Relaxed structures: SiO2

In SiO2, one Si atom in 16 (site 2 of 2) was replaced by Pd or Cd. All runs used one cell of 48 atoms, in which the atoms and the lattice relaxed.

Pd substituting for Si (site 2 of 2) in SiO2 (P21), 1 in 16, spin-polarized, relaxed in PBEsol:
48
Lattice="-2.1823 8.1988 4.2963 -2.5636 -8.401 4.4646 9.9339 0.2301 0.052" pbc="T T T"
Si 4.796 1.476 1.399
Pd 0.187 1.138 1.493
O 8.747 0.035 1.623
O 6.194 0.778 1.821
O 4.884 3.04 1.79
O 3.555 0.776 2.168
O 2.367 -1.556 2.533
O 4.058 -3.596 2.587
Si 7.409 0.025 2.58
O -0.678 4.287 2.592
O -0.914 -3.51 2.656
O 6.995 -1.53 2.758
Si 2.543 -3.131 2.897
Si 7.864 5.283 2.991
Si 7.456 -3.053 3.054
Si 2.501 -0.038 3.077
O 1.028 0.704 3.12
Si 2.818 5.505 3.151
O 2.528 7.011 3.679
O 7.675 0.708 4.035
O -2.309 -7.317 4.058
O 1.984 -7.026 4.261
O 2.687 4.451 4.367
O 7.367 4.754 4.431
O 2.269 -3.393 4.469
O 7.237 -3.333 4.633
O 2.963 -0.053 4.621
Si -2.608 0.787 5.541
O -1.418 -5.627 5.716
O 2.647 2.287 5.829
O -2.468 2.364 5.819
Si -2.186 3.945 5.84
O 5.808 0.514 5.91
Si 2.898 3.877 5.865
Si -2.048 -4.143 5.951
Si 2.65 -3.799 5.989
Si 2.488 0.691 5.981
O -0.639 4.218 6.242
O 4.208 -3.47 6.305
O 0.958 0.331 6.328
O -0.806 -3.225 6.434
O 4.397 4.15 6.419
O -1.608 0.013 6.558
O 1.754 -2.919 7.009
O 3.453 0.07 7.121
Si 5.065 -0.003 7.272
Si -0.222 0.041 7.394
O 5.547 -1.517 7.571
